Relaxed structures: PbGeC2

One point defect at a time was put into PbGeC2: Ge vacancy (site 2 of 2); C-on-Ge antisite (site 2 of 2); Pb vacancy (site 1 of 2). The perfect cell has 32 atoms. Its lattice was held, and the atoms relaxed.

A neutral Ge vacancy (site 2 of 2) in PbGeC2 (P3m1), 32-atom cell, spin-polarized, relaxed in PBEsol:
{"group": "P3m1", "cell": {"a": 6.935, "c": 11.467}, "sites": [["C", "1a", 0, 0, 0.0434], ["C", "1a", 0, 0, 0.4653], ["C", "1b", "1/3", "2/3", 0.754], ["C", "1c", "2/3", "1/3", 0.2501], ["C", "3d", 0.2001, 0.4001, 0.2554], ["C", "3d", 0.3303, 0.1652, 0.7535], ["C", "3d", 0.5011, 0.0022, 0.4781], ["C", "3d", 0.5016, 0.0031, 0.0228], ["Ge", "1c", "2/3", "1/3", 0.4253], ["Ge", "3d", 0.1706, 0.3412, 0.4226], ["Ge", "3d", 0.5013, 0.0025, 0.1909], ["Pb", "1a", 0, 0, 0.6708], ["Pb", "1b", "1/3", "2/3", 0.9489], ["Pb", "3d", 0.3213, 0.1606, 0.9509], ["Pb", "3d", 0.5006, 0.0012, 0.6771]]}

A neutral C-on-Ge antisite (site 2 of 2) in PbGeC2 (P3m1), 32-atom cell, relaxed in PBEsol:
32
Lattice="6.9346 0 0 -3.4673 6.0056 0 0 0 11.4672" pbc="T T T"
C 3.504 2.015 0.317
C -1.701 5.036 0.326
C 1.752 5.049 0.317
C 0.144 2.098 0.714
C 0.465 2.283 2.119
Ge -1.779 4.991 2.246
Ge 3.412 1.99 2.257
Ge 1.684 4.982 2.257
C 1.482 1.326 2.762
C 0.144 3.642 2.762
C 3.443 4.002 2.854
C 4.702 0.725 2.986
Ge 5.048 0.925 4.844
Ge 1.627 1.071 4.789
Ge -0.003 3.896 4.789
Ge 3.437 3.999 4.85
C -1.746 5.01 5.339
C -0.115 1.948 5.455
C 3.389 2.016 5.473
C 1.696 4.949 5.473
Pb -0.035 1.994 7.737
Pb -1.738 5.015 7.736
Pb 3.46 2.028 7.774
Pb 1.741 5.004 7.774
C 3.463 0.01 8.63
C 0.003 0.021 8.717
C -1.725 3.014 8.717
C 1.691 2.991 8.665
Pb 3.491 0.026 10.865
Pb 1.811 3.06 10.884
Pb 0.049 0.113 11.01
Pb -1.622 3.008 11.01

A neutral Pb vacancy (site 1 of 2) in PbGeC2 (P3m1), 32-atom cell, spin-polarized, relaxed in PBEsol:
{"group": "P3m1", "cell": {"a": 6.935, "c": 11.467}, "sites": [["C", "1a", 0, 0, 0.7663], ["C", "1b", "1/3", "2/3", 0.2507], ["C", "1c", "2/3", "1/3", 0.0264], ["C", "1c", "2/3", "1/3", 0.4752], ["C", "3d", 0.0012, 0.5006, 0.7528], ["C", "3d", 0.1659, 0.3319, 0.0261], ["C", "3d", 0.1671, 0.3342, 0.4756], ["C", "3d", 0.3332, 0.1666, 0.2493], ["Ge", "1b", "1/3", "2/3", 0.4248], ["Ge", "1c", "2/3", "1/3", 0.1958], ["Ge", "3d", 0.1654, 0.3309, 0.1948], ["Ge", "3d", 0.3323, 0.1661, 0.4238], ["Pb", "1c", "2/3", "1/3", 0.6748], ["Pb", "3d", 0.162, 0.324, 0.6781], ["Pb", "3d", 0.501, 0.0019, 0.9479]]}
